Relaxed structures: LaAuO3

In LaAuO3, one Au atom in 6 was replaced by Mg, Co or Zn. All runs used one cell of 30 atoms, in which the atoms and the lattice relaxed.

LaAuO3 (P21/m), relaxed in r2SCAN:
{"group": "P2_1/m", "cell": {"a": 3.971, "b": 6.595, "c": 6.221, "beta": 104.57}, "sites": [["Au", "2a", 0, 0, 0], ["La", "2e", 0.2903, 0.25, 0.59], ["O", "2e", 0.2873, 0.25, 0.9963], ["O", "4f", 0.1848, 0.527, 0.3287]]}

Mg substituting for Au in LaAuO3 (P21/m), 1 in 6, spin-polarized, relaxed in r2SCAN:
{"group": "P-1", "cell": {"a": 7.714, "b": 8.147, "c": 8.776, "alpha": 91.91, "beta": 111.99, "gamma": 110.66}, "sites": [["Au", "1a", 0, 0, 0], ["Au", "2i", 0.0032, 0.6674, 0.6669], ["Au", "2i", 0.4987, 0.1661, 0.1687], ["La", "2i", 0.2489, 0.7819, 0.3747], ["La", "2i", 0.2533, 0.4565, 0.0457], ["La", "2i", 0.2564, 0.1266, 0.7077], ["Mg", "1h", 0.5, 0.5, 0.5], ["O", "2i", 0.0189, 0.4917, 0.1677], ["O", "2i", 0.0265, 0.8309, 0.5049], ["O", "2i", 0.0273, 0.1651, 0.8388], ["O", "2i", 0.2464, 0.5174, 0.5034], ["O", "2i", 0.2526, 0.1863, 0.1822], ["O", "2i", 0.2561, 0.855, 0.8427], ["O", "2i", 0.4718, 0.6462, 0.3206], ["O", "2i", 0.475, 0.3154, 0.992], ["O", "2i", 0.4759, 0.9813, 0.6536]]}

Mg substituting for Au in LaAuO3 (P21/m), 1 in 6, spin-polarized, relaxed in PBEsol:
{"group": "P-1", "cell": {"a": 7.659, "b": 8.096, "c": 8.714, "alpha": 91.93, "beta": 111.97, "gamma": 110.66}, "sites": [["Au", "1a", 0, 0, 0], ["Au", "2i", 0.0032, 0.6672, 0.6667], ["Au", "2i", 0.4986, 0.1662, 0.169], ["La", "2i", 0.2489, 0.7807, 0.3749], ["La", "2i", 0.2533, 0.4566, 0.0455], ["La", "2i", 0.2562, 0.1259, 0.7079], ["Mg", "1h", 0.5, 0.5, 0.5], ["O", "2i", 0.0193, 0.4924, 0.1673], ["O", "2i", 0.0261, 0.8314, 0.5042], ["O", "2i", 0.0274, 0.1657, 0.8385], ["O", "2i", 0.2462, 0.5197, 0.505], ["O", "2i", 0.2523, 0.187, 0.183], ["O", "2i", 0.2562, 0.8558, 0.8435], ["O", "2i", 0.4713, 0.6473, 0.3185], ["O", "2i", 0.4746, 0.3158, 0.9918], ["O", "2i", 0.4755, 0.9816, 0.6529]]}

Co substituting for Au in LaAuO3 (P21/m), 1 in 6, spin-polarized, relaxed in r2SCAN:
{"group": "P-1", "cell": {"a": 7.686, "b": 8.135, "c": 8.736, "alpha": 90.26, "beta": 112.46, "gamma": 110.51}, "sites": [["Au", "1a", 0, 0, 0], ["Au", "2i", 0.0062, 0.332, 0.333], ["Au", "2i", 0.4986, 0.835, 0.8339], ["Co", "1h", 0.5, 0.5, 0.5], ["La", "2i", 0.25, 0.4521, 0.045], ["La", "2i", 0.2515, 0.1248, 0.7078], ["La", "2i", 0.2526, 0.7816, 0.381], ["O", "2i", 0.0276, 0.1691, 0.8374], ["O", "2i", 0.0287, 0.834, 0.5045], ["O", "2i", 0.0309, 0.5006, 0.1702], ["O", "2i", 0.2485, 0.8493, 0.8451], ["O", "2i", 0.2524, 0.1804, 0.1798], ["O", "2i", 0.2653, 0.5107, 0.508], ["O", "2i", 0.4738, 0.9877, 0.6546], ["O", "2i", 0.4744, 0.3157, 0.9848], ["O", "2i", 0.4787, 0.6379, 0.3354]]}

Co substituting for Au in LaAuO3 (P21/m), 1 in 6, spin-polarized, relaxed in PBEsol:
{"group": "P-1", "cell": {"a": 7.637, "b": 8.079, "c": 8.665, "alpha": 89.81, "beta": 67.55, "gamma": 69.39}, "sites": [["Au", "1g", 0, 0.5, 0.5], ["Au", "2i", 0.0075, 0.167, 0.1669], ["Au", "2i", 0.4983, 0.6645, 0.6656], ["Co", "1d", 0.5, 0, 0], ["La", "2i", 0.2493, 0.0495, 0.455], ["La", "2i", 0.2511, 0.3761, 0.792], ["La", "2i", 0.2521, 0.7186, 0.1182], ["O", "2i", 0.0291, 0.3296, 0.6636], ["O", "2i", 0.0294, 0.6646, 0.996], ["O", "2i", 0.0332, 0.9958, 0.3302], ["O", "2i", 0.2475, 0.6508, 0.6535], ["O", "2i", 0.2523, 0.3206, 0.3195], ["O", "2i", 0.2669, 0.9891, 0.9909], ["O", "2i", 0.4729, 0.511, 0.8466], ["O", "2i", 0.474, 0.1836, 0.5173], ["O", "2i", 0.4776, 0.8633, 0.1639]]}

Zn substituting for Au in LaAuO3 (P21/m), 1 in 6, spin-polarized, relaxed in r2SCAN:
{"group": "P-1", "cell": {"a": 7.717, "b": 8.124, "c": 8.738, "alpha": 90.93, "beta": 112.07, "gamma": 110.56}, "sites": [["Au", "1a", 0, 0, 0], ["Au", "2i", 0.0004, 0.6681, 0.6676], ["Au", "2i", 0.4999, 0.1653, 0.1665], ["La", "2i", 0.2498, 0.7836, 0.3773], ["La", "2i", 0.2505, 0.4538, 0.0443], ["La", "2i", 0.253, 0.1261, 0.7067], ["O", "2i", 0.0257, 0.4977, 0.1691], ["O", "2i", 0.0288, 0.1673, 0.8377], ["O", "2i", 0.0293, 0.8342, 0.5052], ["O", "2i", 0.2512, 0.5117, 0.5092], ["O", "2i", 0.2522, 0.8519, 0.8451], ["O", "2i", 0.2523, 0.1826, 0.1806], ["O", "2i", 0.4724, 0.641, 0.3287], ["O", "2i", 0.4738, 0.315, 0.9861], ["O", "2i", 0.4741, 0.9846, 0.6539], ["Zn", "1h", 0.5, 0.5, 0.5]]}

Zn substituting for Au in LaAuO3 (P21/m), 1 in 6, spin-polarized, relaxed in PBEsol:
{"group": "P-1", "cell": {"a": 7.664, "b": 8.077, "c": 8.672, "alpha": 90.95, "beta": 112.0, "gamma": 110.59}, "sites": [["Au", "1a", 0, 0, 0], ["Au", "2i", 0.0008, 0.6678, 0.6675], ["Au", "2i", 0.4998, 0.1653, 0.1666], ["La", "2i", 0.2494, 0.7832, 0.3773], ["La", "2i", 0.2506, 0.4534, 0.0446], ["La", "2i", 0.2532, 0.1257, 0.7069], ["O", "2i", 0.0255, 0.4983, 0.1685], ["O", "2i", 0.0292, 0.1679, 0.8373], ["O", "2i", 0.0294, 0.8349, 0.5048], ["O", "2i", 0.2503, 0.513, 0.5099], ["O", "2i", 0.2521, 0.1831, 0.1817], ["O", "2i", 0.2523, 0.8528, 0.8458], ["O", "2i", 0.4718, 0.6418, 0.3269], ["O", "2i", 0.4736, 0.3155, 0.9857], ["O", "2i", 0.4738, 0.9847, 0.6531], ["Zn", "1h", 0.5, 0.5, 0.5]]}
